Relaxed structures: InGa2Al3Te6

One point defect at a time was put into a sheet of InGa2Al3Te6: Ga vacancy; Al-on-Ga antisite; Te vacancy (next to 3 Al). The perfect cell has 36 atoms. Its lattice was held, and the atoms relaxed.

A neutral Ga vacancy in a sheet of InGa2Al3Te6, 36-atom cell, spin-polarized, relaxed in PBE:
35
Lattice="6.2445 10.8157 0 -12.4889 0 0 0 0 18.1435" pbc="T T F"
Te -6.459 1.19 6.304
Te -10.521 1.304 6.526
Te -4.011 4.938 6.524
Te -8.614 5.057 6.528
Te -2.238 8.407 6.501
Te -0.073 4.69 6.551
Te -6.341 8.328 6.627
Te -2.418 1.284 6.905
Te 2.063 8.671 6.919
In -6.351 3.749 7.646
Ga -8.483 0.004 7.664
Ga 2.011 3.643 7.883
Ga -4.227 7.243 7.902
Al -4.628 0.261 7.971
Ga -2.108 3.715 8.027
In -0.12 7.158 8.013
Ga 4.12 7.283 8.068
In 6.151 10.81 8.059
Al -1.94 10.737 10.156
Al -6.102 3.515 10.285
Al -10.347 3.582 10.409
Al -4.13 7.19 10.423
Te -5.615 0.807 10.545
Al -1.965 3.532 10.533
Al -8.309 7.166 10.581
Al -12.412 0.018 10.72
Al 0.136 7.152 10.667
Te -10.106 1.174 11.602
Te -8.177 4.634 11.622
Te -4.122 4.755 11.641
Te -2.043 8.449 11.623
Te -1.951 1.233 11.823
Te 0.108 4.712 11.801
Te -6.164 8.34 11.776
Te 2.174 8.315 11.829

A neutral Al-on-Ga antisite in a sheet of InGa2Al3Te6, 36-atom cell, relaxed in PBE:
36
Lattice="6.2445 10.8157 0 -12.4889 0 0 0 0 18.1435" pbc="T T F"
Te -6.263 1.078 6.454
Te -10.295 1.267 6.493
Te -2.179 1.28 6.454
Te 0 4.677 6.493
Te -8.439 4.872 6.493
Te -4.045 4.875 6.485
Te -6.245 8.276 6.485
Te -2.2 8.481 6.485
Te 2.198 8.458 6.454
Al -4.163 0 7.703
In -6.238 3.605 7.818
Ga -2.083 3.608 7.825
Ga 2.081 3.605 7.826
Ga -8.323 7.211 7.825
Ga -4.163 7.21 7.822
In -0.003 7.216 7.818
Ga -2.083 10.813 7.825
In 6.241 10.81 7.818
Al -8.315 0.006 10.344
Al -4.163 0 10.289
Al -2.082 3.592 10.344
Al 2.081 3.605 10.341
Al -4.163 7.21 10.338
Al 4.152 7.217 10.344
Al -0.012 0.006 10.474
Al -6.244 3.592 10.474
Al 0.011 7.218 10.474
Te -10.378 1.217 11.628
Te -6.236 1.161 11.641
Te -2.121 1.215 11.641
Te -8.354 4.825 11.628
Te -4.133 4.823 11.628
Te -0.002 4.774 11.628
Te -6.246 8.378 11.628
Te -2.111 8.431 11.628
Te 2.112 8.44 11.641

A neutral Te vacancy (next to 3 Al) in a sheet of InGa2Al3Te6, 36-atom cell, relaxed in PBE:
35
Lattice="6.2445 10.8157 0 -12.4889 0 0 0 0 18.1435" pbc="T T F"
Te 2.202 8.482 6.196
Te -10.285 1.273 6.447
Te -6.249 1.052 6.54
Te -2.194 1.253 6.547
Te -0.003 4.67 6.544
Te -8.458 4.878 6.54
Te -4.056 4.869 6.54
Te -6.256 8.29 6.547
Te -2.201 8.478 6.544
In 0.11 7.274 7.736
Ga 4.043 7.283 7.755
Ga 2.085 10.676 7.755
In -12.442 0.027 7.856
Ga -8.364 0.019 7.857
Ga -10.41 3.562 7.857
In -6.259 3.597 7.852
Ga -2.09 3.598 7.866
Ga -4.173 7.207 7.866
Al 3.801 7.454 10.291
Al 2.112 10.38 10.291
Al -8.329 0.003 10.37
Al -10.406 3.601 10.37
Al -2.083 3.597 10.378
Al -4.171 7.213 10.378
Al 0.369 7.423 10.41
Al -12.462 0.016 10.509
Al -6.259 3.597 10.504
Te -6.149 1.048 11.555
Te -2.183 1.109 11.569
Te 0.044 4.905 11.554
Te -8.411 4.967 11.555
Te -6.376 8.371 11.569
Te -1.975 8.402 11.554
Te -10.359 1.23 11.701
Te -4.142 4.819 11.653

A neutral Te vacancy (next to 3 Al) in a sheet of InGa2Al3Te6, 36-atom cell, relaxed in r2SCAN:
35
Lattice="6.1993 10.7376 0 -12.3987 0 0 0 0 18.1435" pbc="T T F"
Te 2.181 8.418 6.253
Te -10.214 1.261 6.474
Te -6.204 1.052 6.562
Te -2.178 1.248 6.57
Te -0.006 4.637 6.568
Te -8.391 4.839 6.562
Te -4.027 4.833 6.557
Te -6.208 8.228 6.57
Te -2.186 8.414 6.568
In 0.097 7.214 7.76
Ga 4.024 7.222 7.763
Ga 2.067 10.611 7.763
In -12.357 0.024 7.861
Ga -8.302 0.017 7.854
Ga -10.335 3.54 7.854
In -6.207 3.575 7.866
Ga -2.078 3.575 7.871
Ga -4.142 7.15 7.871
Al -8.273 0.004 10.347
Al -10.332 3.571 10.347
Al 3.809 7.37 10.275
Al 2.088 10.351 10.275
Al -2.072 3.578 10.362
Al -4.137 7.154 10.362
Al 0.347 7.359 10.405
Al -12.372 0.015 10.493
Al -6.205 3.576 10.496
Te -6.117 1.05 11.537
Te -2.161 1.109 11.547
Te -8.348 4.915 11.537
Te 0.044 4.859 11.534
Te -6.319 8.311 11.547
Te -1.969 8.346 11.534
Te -4.109 4.786 11.641
Te -10.286 1.22 11.669
